Computed properties of Sc6O5 (C2/m)

The starting structure is a calculated one from the Alexandria database (agm005537618).

Our DFT code relaxed the cell in r2SCAN, with our DFT code's soft PAW datasets, plane waves to 500 eV, Gaussian smearing of 0.1 eV. That geometry also served for the hybrid HSE06 (our DFT code). A copy was also relaxed with PBEsol (our DFT code) and the machine-learned potential MACE-MPA-0.

Computing times, on virtual CPUs of a shared AMD EPYC server
Method | k-points | One run
r2SCAN (our DFT code) | 8×8×7 | 87 s on 1 CPU
r2SCAN (VASP) | 8×8×7 | not given
PBEsol (our DFT code) | 8×8×7 | 57 s on 1 CPU
r2SCAN (our DFT code, second run) | 8×8×7 | 75 s on 1 CPU
mTASK (VASP) | 8×8×7 | not given
HSE06 (our DFT code) | 8×8×7 | 85 s on 8 CPUs
MACE-MPA-0 | n/a | under 1 s on 1 CPU
One run is the wall time to compute the 11-atom cell from scratch, at fixed geometry with those k-points, plus any analysis of its bands, orbitals and charges, which differs between methods.

HSE06 tends to make a metal's bands too wide and its moments too large, so a GGA is often nearer to measurement. The density of states is a broadened average over interpolated bands, and can be 20% or more from the value at the Fermi level itself.

Property | r2SCAN | HSE06 | PBEsol | MACE-MPA-0
Formation energy (eV/atom) | −2.871 | n/a | −2.801 | −2.783
Volume per atom (Å³) | 12.09 | n/a | 11.82 | 12.53
Bulk modulus (GPa) | n/a | n/a | 167 | 169
Density of states within 0.4 eV of E_F (states/eV per atom) | 0.48 | 0.39 | 0.46 | n/a
Shear modulus (GPa) | n/a | n/a | 93 | 91
Debye temperature from elasticity (K) | n/a | n/a | 664 | 663
Highest phonon at Γ (cm⁻¹) | n/a | n/a | 480 | 377

It has no band gap in r2SCAN, and the states at the Fermi level are mainly Sc d. It has none in HSE06 either.

At 0 K, PBEsol finds no imaginary vibration at the zone centre.

The crystal is monoclinic, C2/m (No. 12), with a = 5.473 Å, b = 9.443 Å, c = 5.462 Å, β = 109.6°. Its sites are O 2a (0, 0, 0), 4g (0, 0.333, 0), 4h (0, 0.166, 1/2); Sc 4i (0.754, 0, 0.246), 8j (0.248, 0.169, 0.248).